Computed properties of Rb2NiSb2 (Cmcm)

The starting structure is a calculated one from the Open Quantum Materials Database.

How was it computed?
Our DFT code relaxed the cell in r2SCAN, with our DFT code's soft PAW datasets, plane waves to 500 eV, Gaussian smearing of 0.02 eV. That geometry also served for the hybrid HSE06 (VASP) and the hybrid HISS+SOC (our DFT code). A copy was also relaxed with PBEsol (our DFT code).

Computing times, on virtual CPUs of a shared AMD EPYC server
Method | k-points | One run
r2SCAN (our DFT code) | 4×4×4 | 69 s on 1 CPU
r2SCAN (VASP) | 4×4×4 | not given
PBEsol (our DFT code) | 4×4×4 | 38 s on 1 CPU
r2SCAN+rVV10 (our DFT code) | 4×4×4 | 34 s on 1 CPU
HSE06 (VASP) | 3×3×3 | not given
HISS+SOC (our DFT code) | 3×3×3 | 88 s on 8 CPUs
One run is the wall time to compute the 10-atom cell from scratch, at fixed geometry with those k-points, plus any analysis of its bands, orbitals and charges, which differs between methods. Semilocal runs correct the energies, forces and stresses of HSE06 (VASP) and HISS+SOC (our DFT code) for a coarse k-mesh, and a single run's time leaves them out.

The properties listed below are for a state with no moment on Ni. HISS is a doubly range-separated hybrid on PBE, with exact exchange only at middle range. The HSE06 k-mesh is coarse, which can put its gap about 0.1 eV off.

Where are the atoms?
The crystal is orthorhombic (Cmcm). Its primitive cell in extended XYZ format, in Å:
10
Lattice="3.7378 -7.1862 0 3.7378 7.1862 0 0 0 6.3961" pbc="T T T"
Ni 0 0 0
Ni 0 0 3.198
Rb 3.738 -4.313 1.599
Rb 3.738 4.313 4.797
Rb 3.738 1.538 1.599
Rb 3.738 -1.538 4.797
Sb 1.397 -1.371 1.599
Sb 6.078 1.371 4.797
Sb 1.397 1.371 4.797
Sb 6.078 -1.371 1.599

What does the calculation predict?
Property | Method and value
Band gap (eV) | r2SCAN gives 0.39, HSE06 gives 1.25, PBEsol gives 0.10, HISS+SOC gives 1.37
Formation energy (eV/atom) | r2SCAN gives −0.435, PBEsol gives −0.315
Volume per atom (Å³) | r2SCAN gives 34.36, PBEsol gives 32.92
Bulk modulus (GPa) | PBEsol gives 18
Harmonic-mean electron mass (m_e) | r2SCAN gives 0.276, HSE06 gives 0.279, HISS+SOC gives 0.292
Harmonic-mean hole mass (m_e) | HISS+SOC gives 0.84
Shear modulus (GPa) | PBEsol gives 10
Debye temperature from elasticity (K) | PBEsol gives 147

In r2SCAN the gap is nearly direct; the valence edge is mainly Ni d.

What is known of its stability?
At 0 K, PBEsol finds a vibration that is very soft or unstable.